Relaxed structures: HfS2

In a sheet of HfS2, one S atom in 24 was replaced by N, P or Te. All runs used one cell of 36 atoms, in which the atoms and the in-plane lattice relaxed.

N substituting for S in a sheet of HfS2, 1 in 24, relaxed in r2SCAN:
36
Lattice="0 12.5455 0 -10.8647 -6.2727 0 0 0 15.9063" pbc="T T F"
S -7.258 -2.099 6.538
S -5.445 1.041 6.538
S -1.872 1.01 6.46
S -9.051 1.059 6.538
S -7.233 4.173 6.538
S -3.607 4.174 6.538
S 0 4.252 6.46
S -8.993 7.283 6.46
S -5.419 7.314 6.538
S -1.813 7.332 6.538
S -3.632 10.446 6.538
S 0 10.471 6.538
Hf -9.208 -3.226 7.996
Hf -5.467 -3.14 7.979
Hf -7.264 -0.029 7.979
Hf -3.621 0 7.969
Hf 0 0.178 7.996
Hf -1.656 3.047 7.996
Hf -5.397 3.133 7.979
Hf -9.068 3.169 7.979
Hf -3.601 6.244 7.979
Hf -7.244 6.273 7.969
Hf 0 6.272 7.969
Hf -1.796 9.441 7.979
N 0 2.091 8.706
S -7.286 -4.19 9.417
S -9.083 -1.078 9.417
S -5.442 -1.051 9.428
S -1.797 -1.004 9.417
S -7.243 2.091 9.414
S -3.579 2.082 9.417
S -5.423 5.222 9.428
S -1.782 5.195 9.417
S -9.068 5.268 9.417
S -3.622 8.364 9.414
S 0 8.375 9.428

N substituting for S in a sheet of HfS2, 1 in 24, relaxed in PBEsol:
36
Lattice="0 12.3671 0 -10.7102 -6.1836 0 0 0 15.9063" pbc="T T F"
S -7.163 -2.074 6.523
S -8.924 1.043 6.518
S -5.366 1.026 6.518
S -1.839 0.999 6.46
S -7.13 4.115 6.518
S -3.548 4.109 6.523
S 0 4.185 6.46
S -8.871 7.183 6.46
S -5.344 7.209 6.518
S -1.786 7.226 6.518
S -3.58 10.299 6.518
S 0 10.332 6.523
Hf -9.067 -3.173 8.012
Hf -5.387 -3.096 7.972
Hf -7.16 -0.026 7.972
Hf -3.571 0 7.968
Hf 0 0.163 8.012
Hf -1.644 3.01 8.012
Hf -8.938 3.122 7.972
Hf -5.323 3.088 7.972
Hf -7.14 6.183 7.968
Hf -3.551 6.158 7.972
Hf 0 6.184 7.968
Hf -1.772 9.305 7.972
N 0 2.061 8.742
S -7.17 -4.131 9.433
S -8.948 -1.052 9.433
S -5.366 -1.037 9.436
S -1.777 -1 9.433
S -7.14 2.061 9.42
S -3.54 2.053 9.433
S -5.345 5.147 9.436
S -1.763 5.131 9.433
S -8.933 5.183 9.433
S -3.57 8.245 9.42
S 0 8.257 9.436

P substituting for S in a sheet of HfS2, 1 in 24, relaxed in r2SCAN:
36
Lattice="0 12.6069 0 -10.9179 -6.3035 0 0 0 15.9063" pbc="T T F"
S -7.282 -2.103 6.513
S -3.641 -2.102 6.51
S -5.461 1.049 6.51
S -1.835 1.042 6.506
S -9.099 1.053 6.51
S -7.276 4.201 6.51
S -3.636 4.2 6.513
S 0 4.22 6.506
S -9.083 7.345 6.506
S -5.457 7.353 6.51
S -1.819 7.356 6.51
S 0 10.509 6.513
Hf -5.469 -3.153 7.947
Hf -7.284 -0.008 7.947
Hf -9.102 3.161 7.947
Hf -5.449 3.151 7.947
Hf -3.633 6.295 7.947
Hf -1.816 9.464 7.947
Hf -9.137 -3.174 7.971
Hf -3.636 0.002 7.951
Hf 0 0.045 7.971
Hf -1.781 3.129 7.971
Hf -7.282 6.305 7.951
Hf 0 6.3 7.951
S -5.463 -1.053 9.386
S -1.829 -1.053 9.391
S -9.101 -1.041 9.391
S -7.279 2.101 9.383
S -3.646 2.094 9.391
S -9.089 5.251 9.391
S -5.455 5.251 9.386
S -1.817 5.262 9.391
S -7.272 8.398 9.391
S -3.639 8.405 9.383
S 0 8.409 9.386
P 0 2.101 9.476

P substituting for S in a sheet of HfS2, 1 in 24, relaxed in PBEsol:
36
Lattice="0 12.4148 0 -10.7516 -6.2074 0 0 0 15.9063" pbc="T T F"
S -7.175 -2.074 6.497
S -3.587 -2.071 6.495
S -8.96 1.038 6.495
S -5.379 1.033 6.495
S -1.808 1.025 6.489
S -7.164 4.136 6.495
S -3.576 4.134 6.497
S 0 4.157 6.489
S -8.943 7.232 6.489
S -5.373 7.24 6.495
S -1.792 7.246 6.495
S 0 10.355 6.497
Hf -5.387 -3.106 7.947
Hf -7.176 -0.009 7.947
Hf -8.963 3.115 7.947
Hf -5.364 3.101 7.947
Hf -3.576 6.199 7.947
Hf -1.788 9.322 7.947
Hf -8.995 -3.124 7.97
Hf -3.581 0.002 7.951
Hf 0 0.041 7.97
Hf -1.756 3.083 7.97
Hf -7.171 6.209 7.951
Hf 0 6.204 7.951
S -8.964 -1.026 9.409
S -5.381 -1.037 9.401
S -1.802 -1.035 9.409
S -7.168 2.069 9.399
S -3.59 2.061 9.409
S -8.95 5.172 9.409
S -5.371 5.17 9.401
S -1.788 5.182 9.409
S -7.162 8.268 9.409
S -3.584 8.277 9.399
S 0 8.282 9.401
P 0 2.069 9.486

Te substituting for S in a sheet of HfS2, 1 in 24, relaxed in r2SCAN:
36
Lattice="0 12.6845 0 -10.9851 -6.3422 0 0 0 15.9063" pbc="T T F"
S -7.321 -2.112 6.511
S -3.655 -2.105 6.493
S -9.158 1.047 6.493
S -5.482 1.059 6.493
S -7.33 4.237 6.493
S -3.665 4.23 6.511
S -5.503 7.401 6.493
S -1.827 7.389 6.493
S 0 10.567 6.511
S -9.187 -5.266 6.571
S -1.798 1.076 6.571
S 0 4.19 6.571
Hf -7.318 0.009 7.919
Hf -3.666 -0.002 7.943
Hf -9.149 3.162 7.919
Hf -5.503 3.171 7.919
Hf -7.319 6.34 7.943
Hf 0 6.347 7.943
Hf -3.667 6.351 7.919
Hf -5.482 9.513 7.919
Hf -1.836 9.504 7.919
Hf -9.112 -3.146 7.969
Hf -1.873 3.196 7.969
Hf 0 12.635 7.969
S -7.323 2.114 9.349
S -3.662 8.456 9.349
S -5.495 -1.058 9.352
S -9.135 -1.013 9.369
S -3.709 2.108 9.369
S -9.126 5.247 9.369
S -5.49 5.284 9.352
S -1.85 5.329 9.369
S -7.276 8.451 9.369
S 0 8.459 9.352
S -1.859 11.589 9.369
Te 0 2.114 9.897

Te substituting for S in a sheet of HfS2, 1 in 24, relaxed in PBEsol:
36
Lattice="0 12.4983 0 -10.8239 -6.2492 0 0 0 15.9063" pbc="T T F"
S -9.049 -5.191 6.546
S -7.21 -2.08 6.498
S -3.602 -2.077 6.483
S -9.022 1.033 6.483
S -5.404 1.043 6.483
S -1.775 1.058 6.546
S 0 4.132 6.546
S -7.222 4.172 6.483
S -3.614 4.169 6.498
S -5.42 7.293 6.483
S -1.801 7.282 6.483
S 0 10.409 6.498
Hf -7.213 0.008 7.925
Hf -3.613 -0.003 7.943
Hf -9.014 3.118 7.925
Hf -5.421 3.123 7.925
Hf -7.211 6.246 7.943
Hf -3.611 6.257 7.925
Hf 0 6.255 7.943
Hf -5.403 9.372 7.925
Hf -1.809 9.367 7.925
Hf -8.98 -3.101 7.955
Hf -1.844 3.148 7.955
Hf 0 12.452 7.955
S -9.007 -1.004 9.383
S -5.414 -1.043 9.371
S -7.216 2.083 9.371
S -3.647 2.076 9.383
S -8.994 5.178 9.383
S -5.409 5.206 9.371
S -1.817 5.245 9.383
S -7.177 8.325 9.383
S -3.608 8.332 9.371
S 0 8.335 9.371
S -1.83 11.427 9.383
Te 0 2.083 9.891

Te substituting for S in a sheet of HfS2, 1 in 24, relaxed in r2SCAN+SOC:
36
Lattice="0 12.6751 0 -10.977 -6.3376 0 0 0 15.9063" pbc="T T F"
S -7.316 -2.111 6.511
S -3.652 -2.104 6.493
S -9.152 1.046 6.493
S -5.478 1.058 6.493
S -7.325 4.234 6.493
S -3.661 4.226 6.511
S -5.499 7.395 6.493
S -1.825 7.384 6.493
S 0 10.56 6.511
S -9.181 -5.262 6.572
S -1.796 1.076 6.572
S 0 4.186 6.572
Hf -7.313 0.009 7.919
Hf -3.663 -0.002 7.942
Hf -9.142 3.16 7.919
Hf -5.499 3.169 7.919
Hf -7.314 6.335 7.942
Hf -3.664 6.346 7.919
Hf 0 6.342 7.942
Hf -5.478 9.506 7.919
Hf -1.835 9.497 7.919
Hf -9.105 -3.144 7.97
Hf -1.872 3.193 7.97
Hf 0 12.626 7.97
S -7.318 2.113 9.349
S -3.659 8.45 9.349
S -5.491 -1.058 9.352
S -9.128 -1.012 9.369
S -3.707 2.107 9.369
S -9.119 5.243 9.369
S -5.486 5.28 9.352
S -1.849 5.326 9.369
S -7.27 8.444 9.369
S 0 8.453 9.352
S -1.858 11.58 9.369
Te 0 2.113 9.898
